Relaxed structures: Co6Al5Ga3

In Co6Al5Ga3, every Co atom was replaced by Fe, Ru or Rh. Each began in the structure of Co6Al5Ga3, and the atoms and the lattice relaxed within its symmetry.

Co6Al5Ga3 (Pm), relaxed in r2SCAN:
{"group": "Pm", "cell": {"a": 6.816, "b": 3.996, "c": 6.925, "beta": 109.84}, "sites": [["Al", "1a", 0.1418, 0, 0.3799], ["Al", "1a", 0.3846, 0, 0.1281], ["Al", "1b", 0.1442, 0.5, 0.884], ["Al", "1b", 0.3852, 0.5, 0.6306], ["Al", "1b", 0.8604, 0.5, 0.1204], ["Co", "1a", 0.2367, 0, 0.746], ["Co", "1a", 0.766, 0, 0.2581], ["Co", "1a", 0.998, 0, 0.9999], ["Co", "1b", 0.2382, 0.5, 0.2477], ["Co", "1b", 0.766, 0.5, 0.7542], ["Co", "1b", 0.9988, 0.5, 0.5007], ["Ga", "1a", 0.6117, 0, 0.875], ["Ga", "1a", 0.8603, 0, 0.6214], ["Ga", "1b", 0.6106, 0.5, 0.3672]]}

Co6Al5Ga3 (Pm), relaxed in PBEsol:
{"group": "Pm", "cell": {"a": 6.803, "b": 3.992, "c": 6.918, "beta": 109.83}, "sites": [["Al", "1a", 0.1425, 0, 0.3802], ["Al", "1a", 0.3853, 0, 0.1284], ["Al", "1b", 0.1449, 0.5, 0.8841], ["Al", "1b", 0.3859, 0.5, 0.6305], ["Al", "1b", 0.859, 0.5, 0.1201], ["Co", "1a", 0.2368, 0, 0.7459], ["Co", "1a", 0.7659, 0, 0.2581], ["Co", "1a", 0.9978, 0, 0.9995], ["Co", "1b", 0.2381, 0.5, 0.2476], ["Co", "1b", 0.766, 0.5, 0.7544], ["Co", "1b", 0.9984, 0.5, 0.5009], ["Ga", "1a", 0.6118, 0, 0.8745], ["Ga", "1a", 0.8594, 0, 0.6211], ["Ga", "1b", 0.6107, 0.5, 0.3681]]}

Fe6Al5Ga3 (Pm), spin-polarized, relaxed in PBEsol:
{"group": "Pm", "cell": {"a": 6.847, "b": 4.042, "c": 7.055, "beta": 110.22}, "sites": [["Al", "1a", 0.1453, 0, 0.3746], ["Al", "1a", 0.3876, 0, 0.1357], ["Al", "1b", 0.1686, 0.5, 0.8969], ["Al", "1b", 0.3962, 0.5, 0.6272], ["Al", "1b", 0.8573, 0.5, 0.1262], ["Fe", "1a", 0.2185, 0, 0.7358], ["Fe", "1a", 0.7691, 0, 0.2575], ["Fe", "1a", 0.9867, 0, 0.9844], ["Fe", "1b", 0.0052, 0.5, 0.5141], ["Fe", "1b", 0.2355, 0.5, 0.2481], ["Fe", "1b", 0.7885, 0.5, 0.7659], ["Ga", "1a", 0.5987, 0, 0.8767], ["Ga", "1a", 0.8381, 0, 0.6083], ["Ga", "1b", 0.607, 0.5, 0.3619]]}

Ru6Al5Ga3 (Pm), relaxed in PBEsol:
{"group": "Pm", "cell": {"a": 7.152, "b": 4.193, "c": 7.267, "beta": 109.8}, "sites": [["Al", "1a", 0.1344, 0, 0.3774], ["Al", "1a", 0.3787, 0, 0.1259], ["Al", "1b", 0.1365, 0.5, 0.8813], ["Al", "1b", 0.3796, 0.5, 0.6283], ["Al", "1b", 0.8708, 0.5, 0.1242], ["Ga", "1a", 0.6173, 0, 0.877], ["Ga", "1a", 0.8663, 0, 0.6233], ["Ga", "1b", 0.6178, 0.5, 0.3701], ["Ru", "1a", 0.2525, 0, 0.7509], ["Ru", "1a", 0.7505, 0, 0.2527], ["Ru", "1a", 0.9959, 0, 0.9987], ["Ru", "1b", 0.2541, 0.5, 0.2529], ["Ru", "1b", 0.7501, 0.5, 0.7493], ["Ru", "1b", 0.998, 0.5, 0.501]]}

Rh6Al5Ga3 (Pm), relaxed in PBEsol:
{"group": "Pm", "cell": {"a": 7.156, "b": 4.178, "c": 7.24, "beta": 109.67}, "sites": [["Al", "1a", 0.1438, 0, 0.3809], ["Al", "1a", 0.3864, 0, 0.1284], ["Al", "1b", 0.1461, 0.5, 0.884], ["Al", "1b", 0.3868, 0.5, 0.6308], ["Al", "1b", 0.8579, 0.5, 0.1198], ["Ga", "1a", 0.6107, 0, 0.8748], ["Ga", "1a", 0.856, 0, 0.6201], ["Ga", "1b", 0.6104, 0.5, 0.3678], ["Rh", "1a", 0.2412, 0, 0.7474], ["Rh", "1a", 0.7602, 0, 0.2549], ["Rh", "1a", 0.9999, 0, 0.0011], ["Rh", "1b", 0.0004, 0.5, 0.5008], ["Rh", "1b", 0.2429, 0.5, 0.2489], ["Rh", "1b", 0.7597, 0.5, 0.7538]]}

Ru6Al5Ga3 (Pm), held on the lattice of Co6Al5Ga3, relaxed in r2SCAN:
{"group": "Pm", "cell": {"a": 6.816, "b": 3.996, "c": 6.925, "beta": 109.84}, "sites": [["Al", "1a", 0.139, 0, 0.3792], ["Al", "1a", 0.3811, 0, 0.1268], ["Al", "1b", 0.141, 0.5, 0.8826], ["Al", "1b", 0.3817, 0.5, 0.6292], ["Al", "1b", 0.8654, 0.5, 0.1224], ["Ga", "1a", 0.616, 0, 0.8759], ["Ga", "1a", 0.8593, 0, 0.6209], ["Ga", "1b", 0.617, 0.5, 0.3703], ["Ru", "1a", 0.2543, 0, 0.7514], ["Ru", "1a", 0.7473, 0, 0.2504], ["Ru", "1a", 0.998, 0, 0.9996], ["Ru", "1b", 0.2564, 0.5, 0.254], ["Ru", "1b", 0.7464, 0.5, 0.7493], ["Ru", "1b", 0.9994, 0.5, 0.5013]]}

Ru6Al5Ga3 (Pm), held on the lattice of Co6Al5Ga3, relaxed in PBEsol:
{"group": "Pm", "cell": {"a": 6.803, "b": 3.992, "c": 6.918, "beta": 109.83}, "sites": [["Al", "1a", 0.1417, 0, 0.38], ["Al", "1a", 0.3831, 0, 0.1274], ["Al", "1b", 0.1437, 0.5, 0.8835], ["Al", "1b", 0.3837, 0.5, 0.6297], ["Al", "1b", 0.8622, 0.5, 0.1214], ["Ga", "1a", 0.6145, 0, 0.8753], ["Ga", "1a", 0.8566, 0, 0.62], ["Ga", "1b", 0.6156, 0.5, 0.3701], ["Ru", "1a", 0.2516, 0, 0.7504], ["Ru", "1a", 0.75, 0, 0.2514], ["Ru", "1a", 0.9976, 0, 0.9993], ["Ru", "1b", 0.2538, 0.5, 0.2531], ["Ru", "1b", 0.7491, 0.5, 0.7502], ["Ru", "1b", 0.9991, 0.5, 0.5013]]}
